Relaxed structures: Sc2In3AlN6

In Sc2In3AlN6, one In atom in 6 (site 2 of 3) was replaced by Si, Ga or Pb. All runs used one cell of 24 atoms, in which the atoms and the lattice relaxed.

Sc2In3AlN6 (Pm), relaxed in PBEsol (VASP):
{"group": "Pm", "cell": {"a": 5.498, "b": 3.198, "c": 7.815, "beta": 90.36}, "sites": [["Al", "1a", 0.3312, 0, 0.3316], ["In", "1a", 0.6669, 0, 0.6646], ["In", "1b", 0.1688, 0.5, 0.6594], ["In", "1b", 0.501, 0.5, 0.0089], ["N", "1a", 0.0097, 0, 0.4859], ["N", "1a", 0.3335, 0, 0.8344], ["N", "1a", 0.661, 0, 0.1802], ["N", "1b", 0.1664, 0.5, 0.1784], ["N", "1b", 0.4846, 0.5, 0.4783], ["N", "1b", 0.841, 0.5, 0.8395], ["Sc", "1a", 0.0052, 0, 0.0043], ["Sc", "1b", 0.8308, 0.5, 0.3347]]}

Si substituting for In (site 2 of 3) in Sc2In3AlN6 (Pm), 1 in 6, relaxed in r2SCAN (VASP):
24
Lattice="-5.5125 3.1758 -0.0489 5.5125 3.1758 0.0489 -0.0707 -3.1758 -7.9232" pbc="T T T"
N 0.804 -1.69 -6.594
N 0.804 1.69 -6.594
N 3.566 0 -6.541
N -2.353 0 -6.32
Si 1.414 3.176 -5.767
In -1.044 1.575 -5.192
In 1.817 0 -5.149
In 4.468 1.601 -5.143
N 0.516 3.176 -4.265
N -0.084 0 -3.867
N 2.968 1.455 -3.581
N -2.545 1.72 -3.63
Sc -4.541 1.557 -2.766
Al -1.898 0 -2.712
Sc 0.971 1.619 -2.717
Al -2.018 3.176 -2.442
N -0.915 1.671 -1.391
N -3.679 3.176 -1.383
N 1.893 3.176 -1.378
N -0.915 4.68 -1.391
Sc -0.077 0 -0.202
Sc 0.111 3.176 -0.151
In -2.742 1.58 -0.053
In 2.771 1.596 -0.004

Si substituting for In (site 2 of 3) in Sc2In3AlN6 (Pm), 1 in 6, relaxed in PBEsol (VASP):
24
Lattice="-5.4898 3.1645 -0.0377 5.4898 3.1645 0.0377 -0.0545 -3.1645 -7.8885" pbc="T T T"
N 0.808 -1.678 -6.569
N 0.808 1.678 -6.569
N 3.57 0 -6.529
N -2.32 0 -6.288
Si 1.426 3.165 -5.732
In -1.03 1.57 -5.164
In 1.814 0 -5.136
In 4.46 1.594 -5.127
N 0.512 3.165 -4.229
N -0.075 0 -3.84
N 2.95 1.455 -3.578
N -2.54 1.709 -3.616
Sc -4.52 1.557 -2.742
Sc 0.969 1.607 -2.704
Al 3.606 3.165 -2.652
Al -1.989 3.165 -2.432
N -0.897 1.662 -1.388
N -3.67 3.165 -1.372
N 1.877 3.165 -1.379
N -0.897 4.667 -1.388
Sc -0.077 0 -0.202
In -2.727 1.578 -0.05
Sc 0.122 3.165 -0.149
In 2.763 1.587 -0.013

Ga substituting for In (site 2 of 3) in Sc2In3AlN6 (Pm), 1 in 6, relaxed in r2SCAN (VASP):
24
Lattice="-5.4987 3.1963 -0.024 5.4987 3.1963 0.024 -0.0344 -3.1963 -7.8663" pbc="T T T"
N 0.833 -1.608 -6.584
N 0.833 1.608 -6.584
N 3.62 0 -6.539
N -2.06 0 -6.409
Ga -3.892 0 -5.568
In 1.82 0 -5.176
In -0.984 1.598 -5.165
In 4.515 1.599 -5.141
N 0.301 3.196 -4.072
N -0.068 0 -3.81
N -2.578 1.705 -3.651
N 2.921 1.491 -3.627
Al -1.87 0 -2.69
Sc -4.547 1.567 -2.716
Sc 0.952 1.629 -2.692
Al -2.001 3.196 -2.482
N -0.906 1.649 -1.374
N -3.661 3.196 -1.373
N 1.859 3.196 -1.393
N -0.906 4.744 -1.374
Sc -0.052 0 -0.112
Sc 0.034 3.196 -0.08
In -2.752 1.59 -0.049
In 2.746 1.607 -0.025

Ga substituting for In (site 2 of 3) in Sc2In3AlN6 (Pm), 1 in 6, relaxed in PBEsol (VASP):
24
Lattice="-5.4759 3.1849 -0.0166 5.4759 3.1849 0.0166 -0.0239 -3.1849 -7.8288" pbc="T T T"
N 0.831 -1.603 -6.557
N 0.831 1.603 -6.557
N 3.614 0 -6.517
N -2.047 0 -6.372
Ga -3.864 0 -5.519
In 1.815 0 -5.157
In -0.974 1.591 -5.139
In 4.502 1.594 -5.122
N 0.293 3.185 -4.039
N -0.059 0 -3.785
N 2.905 1.492 -3.619
N -2.571 1.693 -3.636
Al -1.852 0 -2.666
Sc -4.522 1.566 -2.697
Sc 0.954 1.619 -2.68
Al -1.965 3.185 -2.474
N -0.893 1.639 -1.371
N -3.651 3.185 -1.367
N 1.838 3.185 -1.388
N -0.893 4.731 -1.371
Sc -0.05 0 -0.11
Sc 0.048 3.185 -0.083
In -2.74 1.588 -0.047
In 2.736 1.597 -0.031

Pb substituting for In (site 2 of 3) in Sc2In3AlN6 (Pm), 1 in 6, spin-polarized, relaxed in r2SCAN (VASP):
24
Lattice="-5.5769 3.2208 0.0165 5.5769 3.2208 -0.0165 0.0233 -3.2208 -7.9293" pbc="T T T"
N 0.878 -1.573 -6.719
N -1.775 0 -6.674
N 0.878 1.573 -6.719
N 3.719 0 -6.595
In 1.87 0 -5.289
Pb 1.875 3.221 -5.283
In -0.928 1.612 -5.215
In 4.649 1.609 -5.232
N 0.018 0 -3.91
N -0.123 3.221 -3.784
N 2.941 1.569 -3.726
N -2.636 1.652 -3.709
Sc -4.628 1.623 -2.631
Sc 0.949 1.597 -2.647
Al -1.825 3.221 -2.644
Al 3.694 3.221 -2.593
N 1.923 3.221 -1.451
N -0.936 1.586 -1.411
N -3.716 3.221 -1.382
N -0.936 4.856 -1.411
Sc -0.034 0 -0.059
In -2.793 1.608 -0.072
In 2.784 1.613 -0.089
Sc -0.039 3.221 -0.065

Pb substituting for In (site 2 of 3) in Sc2In3AlN6 (Pm), 1 in 6, spin-polarized, relaxed in PBEsol (VASP) (doubtful):
24
Lattice="-5.5498 3.2112 0.0175 5.5498 3.2112 -0.0175 0.0248 -3.2112 -7.895" pbc="T T T"
N 0.867 -1.573 -6.689
N 0.867 1.573 -6.689
N -1.761 0 -6.645
N 3.7 0 -6.576
In 1.857 0 -5.266
Pb 1.868 3.211 -5.254
In -0.923 1.61 -5.193
In 4.627 1.601 -5.211
N 0 0 -3.871
N -0.115 3.211 -3.77
N 2.923 1.559 -3.712
N -2.627 1.652 -3.694
Sc -4.601 1.616 -2.619
Sc 0.949 1.595 -2.637
Al -1.818 3.211 -2.616
Al 3.705 3.211 -2.597
N -0.92 1.585 -1.403
N -3.701 3.211 -1.382
N 1.898 3.211 -1.446
N -0.92 4.837 -1.403
Sc -0.036 0 -0.058
In -2.78 1.602 -0.072
In 2.77 1.609 -0.09
Sc -0.034 3.211 -0.074
